Relaxed structures: Ti5Ge3

In Ti5Ge3, one Ge atom in 12 was replaced by Mn, Fe or Cu. All runs used one cell of 32 atoms, in which the atoms and the lattice relaxed.

Mn substituting for Ge in Ti5Ge3 (P63/mcm), 1 in 12, relaxed in r2SCAN:
{"group": "Amm2", "cell": {"a": 10.416, "b": 12.994, "c": 7.538}, "sites": [["Ge", "2b", 0.5, 0, 0.6133], ["Ge", "4c", 0.2387, 0, 0.3949], ["Ge", "4d", 0, 0.194, 0.1921], ["Ge", "4e", 0.5, 0.1953, 0.1957], ["Ge", "8f", 0.2503, 0.1952, 0.8073], ["Mn", "2a", 0, 0, 0.5805], ["Ti", "2a", 0, 0, 0.2534], ["Ti", "2b", 0.5, 0, 0.2515], ["Ti", "4c", 0.2455, 0, 0.7486], ["Ti", "4d", 0, 0.117, 0.8664], ["Ti", "4e", 0.5, 0.1246, 0.878], ["Ti", "8f", 0.1232, 0.1646, 0.5043], ["Ti", "8f", 0.2544, 0.1224, 0.1256], ["Ti", "8f", 0.3747, 0.165, 0.5002]]}

Mn substituting for Ge in Ti5Ge3 (P63/mcm), 1 in 12, relaxed in PBEsol:
{"group": "Amm2", "cell": {"a": 10.308, "b": 12.915, "c": 7.486}, "sites": [["Ge", "2b", 0.5, 0, 0.6125], ["Ge", "4c", 0.2396, 0, 0.3949], ["Ge", "4d", 0, 0.1946, 0.1927], ["Ge", "4e", 0.5, 0.1957, 0.1962], ["Ge", "8f", 0.2501, 0.1957, 0.8071], ["Mn", "2a", 0, 0, 0.5825], ["Ti", "2a", 0, 0, 0.2487], ["Ti", "2b", 0.5, 0, 0.251], ["Ti", "4c", 0.2453, 0, 0.7491], ["Ti", "4d", 0, 0.1168, 0.8672], ["Ti", "4e", 0.5, 0.1242, 0.8784], ["Ti", "8f", 0.123, 0.1642, 0.5045], ["Ti", "8f", 0.2539, 0.1222, 0.1252], ["Ti", "8f", 0.3745, 0.1652, 0.5003]]}

Mn substituting for Ge in Ti5Ge3 (P63/mcm), 1 in 12, relaxed in r2SCAN+rVV10:
{"group": "Amm2", "cell": {"a": 10.38, "b": 12.966, "c": 7.52}, "sites": [["Ge", "2b", 0.5, 0, 0.6131], ["Ge", "4c", 0.2388, 0, 0.395], ["Ge", "4d", 0, 0.1942, 0.1923], ["Ge", "4e", 0.5, 0.1954, 0.1959], ["Ge", "8f", 0.2503, 0.1954, 0.8072], ["Mn", "2a", 0, 0, 0.5811], ["Ti", "2a", 0, 0, 0.2518], ["Ti", "2b", 0.5, 0, 0.2513], ["Ti", "4c", 0.2456, 0, 0.749], ["Ti", "4d", 0, 0.1169, 0.8668], ["Ti", "4e", 0.5, 0.1243, 0.8783], ["Ti", "8f", 0.1232, 0.1646, 0.5042], ["Ti", "8f", 0.2542, 0.1223, 0.1253], ["Ti", "8f", 0.3747, 0.1651, 0.5003]]}

Mn substituting for Ge in Ti5Ge3 (P63/mcm), 1 in 12, relaxed in HSE06:
{"group": "Amm2", "cell": {"a": 10.378, "b": 12.936, "c": 7.516}, "sites": [["Ge", "2b", 0.5, 0, 0.6128], ["Ge", "4c", 0.2394, 0, 0.3953], ["Ge", "4d", 0, 0.1946, 0.192], ["Ge", "4e", 0.5, 0.1955, 0.1963], ["Ge", "8f", 0.2495, 0.1956, 0.8069], ["Mn", "2a", 0, 0, 0.5707], ["Ti", "2a", 0, 0, 0.2576], ["Ti", "2b", 0.5, 0, 0.251], ["Ti", "4c", 0.2496, 0, 0.7519], ["Ti", "4d", 0, 0.1169, 0.8672], ["Ti", "4e", 0.5, 0.1241, 0.8789], ["Ti", "8f", 0.1231, 0.1633, 0.5046], ["Ti", "8f", 0.2547, 0.1219, 0.1242], ["Ti", "8f", 0.375, 0.1652, 0.5005]]}

Fe substituting for Ge in Ti5Ge3 (P63/mcm), 1 in 12, relaxed in r2SCAN:
{"group": "Amm2", "cell": {"a": 10.395, "b": 13.009, "c": 7.533}, "sites": [["Fe", "2a", 0, 0, 0.6171], ["Ge", "2b", 0.5, 0, 0.6127], ["Ge", "4c", 0.2411, 0, 0.3931], ["Ge", "4d", 0, 0.1933, 0.1912], ["Ge", "4e", 0.5, 0.1953, 0.1951], ["Ge", "8f", 0.2505, 0.1951, 0.8069], ["Ti", "2a", 0, 0, 0.246], ["Ti", "2b", 0.5, 0, 0.2499], ["Ti", "4c", 0.2391, 0, 0.7461], ["Ti", "4d", 0, 0.1177, 0.8656], ["Ti", "4e", 0.5, 0.1242, 0.8776], ["Ti", "8f", 0.1231, 0.165, 0.5021], ["Ti", "8f", 0.2536, 0.1219, 0.1256], ["Ti", "8f", 0.3744, 0.1655, 0.4997]]}

Fe substituting for Ge in Ti5Ge3 (P63/mcm), 1 in 12, relaxed in PBEsol:
{"group": "Amm2", "cell": {"a": 10.289, "b": 12.926, "c": 7.484}, "sites": [["Fe", "2a", 0, 0, 0.6111], ["Ge", "2b", 0.5, 0, 0.6118], ["Ge", "4c", 0.2416, 0, 0.3937], ["Ge", "4d", 0, 0.194, 0.1921], ["Ge", "4e", 0.5, 0.1957, 0.1955], ["Ge", "8f", 0.2501, 0.1956, 0.8066], ["Ti", "2a", 0, 0, 0.2442], ["Ti", "2b", 0.5, 0, 0.2494], ["Ti", "4c", 0.2401, 0, 0.7474], ["Ti", "4d", 0, 0.1178, 0.8671], ["Ti", "4e", 0.5, 0.1239, 0.8779], ["Ti", "8f", 0.1228, 0.1645, 0.5026], ["Ti", "8f", 0.2531, 0.1218, 0.1252], ["Ti", "8f", 0.3742, 0.1655, 0.4997]]}

Fe substituting for Ge in Ti5Ge3 (P63/mcm), 1 in 12, relaxed in r2SCAN+rVV10:
{"group": "Amm2", "cell": {"a": 10.36, "b": 12.98, "c": 7.515}, "sites": [["Fe", "2a", 0, 0, 0.6154], ["Ge", "2b", 0.5, 0, 0.6124], ["Ge", "4c", 0.241, 0, 0.3935], ["Ge", "4d", 0, 0.1934, 0.1914], ["Ge", "4e", 0.5, 0.1955, 0.1953], ["Ge", "8f", 0.2504, 0.1953, 0.8067], ["Ti", "2a", 0, 0, 0.2452], ["Ti", "2b", 0.5, 0, 0.2495], ["Ti", "4c", 0.2398, 0, 0.7469], ["Ti", "4d", 0, 0.1176, 0.866], ["Ti", "4e", 0.5, 0.124, 0.8778], ["Ti", "8f", 0.1231, 0.165, 0.5021], ["Ti", "8f", 0.2535, 0.1218, 0.1253], ["Ti", "8f", 0.3744, 0.1654, 0.4997]]}

Fe substituting for Ge in Ti5Ge3 (P63/mcm), 1 in 12, relaxed in HSE06:
{"group": "Amm2", "cell": {"a": 10.356, "b": 12.969, "c": 7.502}, "sites": [["Fe", "2a", 0, 0, 0.6265], ["Ge", "2b", 0.5, 0, 0.6125], ["Ge", "4c", 0.2409, 0, 0.393], ["Ge", "4d", 0, 0.1933, 0.1899], ["Ge", "4e", 0.5, 0.1956, 0.1956], ["Ge", "8f", 0.2507, 0.1956, 0.8067], ["Ti", "2a", 0, 0, 0.2445], ["Ti", "2b", 0.5, 0, 0.2487], ["Ti", "4c", 0.2412, 0, 0.748], ["Ti", "4d", 0, 0.1146, 0.8647], ["Ti", "4e", 0.5, 0.1235, 0.8786], ["Ti", "8f", 0.1232, 0.1649, 0.5006], ["Ti", "8f", 0.2547, 0.121, 0.1245], ["Ti", "8f", 0.3742, 0.1652, 0.5002]]}

Cu substituting for Ge in Ti5Ge3 (P63/mcm), 1 in 12, relaxed in r2SCAN:
{"group": "Amm2", "cell": {"a": 10.404, "b": 13.031, "c": 7.538}, "sites": [["Cu", "2a", 0, 0, 0.6069], ["Ge", "2b", 0.5, 0, 0.6113], ["Ge", "4c", 0.2463, 0, 0.3913], ["Ge", "4d", 0, 0.1945, 0.1937], ["Ge", "4e", 0.5, 0.1947, 0.1949], ["Ge", "8f", 0.2492, 0.1946, 0.8057], ["Ti", "2a", 0, 0, 0.2466], ["Ti", "2b", 0.5, 0, 0.2508], ["Ti", "4c", 0.248, 0, 0.7505], ["Ti", "4d", 0, 0.1219, 0.8734], ["Ti", "4e", 0.5, 0.1253, 0.8754], ["Ti", "8f", 0.1246, 0.1654, 0.5008], ["Ti", "8f", 0.252, 0.1238, 0.125], ["Ti", "8f", 0.3751, 0.1665, 0.5]]}

Cu substituting for Ge in Ti5Ge3 (P63/mcm), 1 in 12, relaxed in PBEsol:
{"group": "Amm2", "cell": {"a": 10.306, "b": 12.946, "c": 7.488}, "sites": [["Cu", "2a", 0, 0, 0.6066], ["Ge", "2b", 0.5, 0, 0.6105], ["Ge", "4c", 0.2465, 0, 0.3917], ["Ge", "4d", 0, 0.195, 0.1943], ["Ge", "4e", 0.5, 0.1951, 0.1953], ["Ge", "8f", 0.2492, 0.195, 0.8054], ["Ti", "2a", 0, 0, 0.2446], ["Ti", "2b", 0.5, 0, 0.25], ["Ti", "4c", 0.248, 0, 0.751], ["Ti", "4d", 0, 0.1218, 0.8742], ["Ti", "4e", 0.5, 0.125, 0.8758], ["Ti", "8f", 0.1244, 0.1652, 0.5009], ["Ti", "8f", 0.2517, 0.1235, 0.1246], ["Ti", "8f", 0.3748, 0.1665, 0.5]]}

Cu substituting for Ge in Ti5Ge3 (P63/mcm), 1 in 12, relaxed in r2SCAN+rVV10:
{"group": "Amm2", "cell": {"a": 10.371, "b": 12.998, "c": 7.52}, "sites": [["Cu", "2a", 0, 0, 0.6067], ["Ge", "2b", 0.5, 0, 0.611], ["Ge", "4c", 0.2463, 0, 0.3915], ["Ge", "4d", 0, 0.1946, 0.1939], ["Ge", "4e", 0.5, 0.1949, 0.1951], ["Ge", "8f", 0.2492, 0.1947, 0.8056], ["Ti", "2a", 0, 0, 0.246], ["Ti", "2b", 0.5, 0, 0.2503], ["Ti", "4c", 0.248, 0, 0.7509], ["Ti", "4d", 0, 0.1216, 0.8737], ["Ti", "4e", 0.5, 0.125, 0.8758], ["Ti", "8f", 0.1246, 0.1654, 0.5008], ["Ti", "8f", 0.2519, 0.1236, 0.1247], ["Ti", "8f", 0.3751, 0.1665, 0.5]]}

Cu substituting for Ge in Ti5Ge3 (P63/mcm), 1 in 12, relaxed in HSE06:
{"group": "Amm2", "cell": {"a": 10.359, "b": 12.982, "c": 7.513}, "sites": [["Cu", "2a", 0, 0, 0.6071], ["Ge", "2b", 0.5, 0, 0.6105], ["Ge", "4c", 0.2465, 0, 0.3916], ["Ge", "4d", 0, 0.195, 0.1942], ["Ge", "4e", 0.5, 0.1951, 0.1953], ["Ge", "8f", 0.249, 0.1947, 0.8052], ["Ti", "2a", 0, 0, 0.2432], ["Ti", "2b", 0.5, 0, 0.2485], ["Ti", "4c", 0.2491, 0, 0.7538], ["Ti", "4d", 0, 0.1211, 0.8753], ["Ti", "4e", 0.5, 0.1243, 0.8766], ["Ti", "8f", 0.1249, 0.1654, 0.5002], ["Ti", "8f", 0.2522, 0.1229, 0.124], ["Ti", "8f", 0.3753, 0.1666, 0.4999]]}
